Orthorhombic Cu6SnSi from first principles

The starting structure is that of Cu6SnGe (Pmm2), with Ge replaced by Si.

We optimised the atoms and lattice with plane-wave PBEsol in VASP, keeping the symmetry. For comparison we relaxed it with the machine-learned potential PET-OMAD-S.

Computing times, on virtual CPUs of a shared server
Method | k-points | One run
PBEsol (VASP) | 9×7×8 | 2.6 min on 2 CPUs
PET-OMAD-S | n/a | under 1 s on 1 CPU
One run is the wall time to compute the 8-atom cell from scratch, at fixed geometry with those k-points, plus any analysis of its bands, orbitals and charges, which differs between methods.

The density of states is a broadened average over interpolated bands, and can be 20% or more from the value at the Fermi level itself. The k-mesh alone can make changes of about 3% in the density of states, so its trend here is hardly resolved.

Orthorhombic, Pmm2 (No. 25), with a = 4.137 Å, b = 5.472 Å, c = 4.506 Å
Si 1d (1/2, 1/2, 0.667)
Cu 2h (1/2, 0.273, 0.159), 2g (0, 0.271, 0.828), 1b (0, 1/2, 0.343), 1c (1/2, 0, 0.698)
Sn 1a (0, 0, 0.318)

Property | PBEsol | PET-OMAD-S
Formation energy (eV/atom) | −0.049 | −0.052
Volume per atom (Å³) | 12.75 | 12.69
Bulk modulus (GPa) | n/a | 130
Density of states at E_F (states/eV per atom) | 0.24 | n/a

It has no band gap in PBEsol. Local-orbital PBE in the program CP2K has no result, as it failed a test of convergence.

At 0 K, PET-OMAD-S finds no imaginary vibration in a supercell of 64 atoms.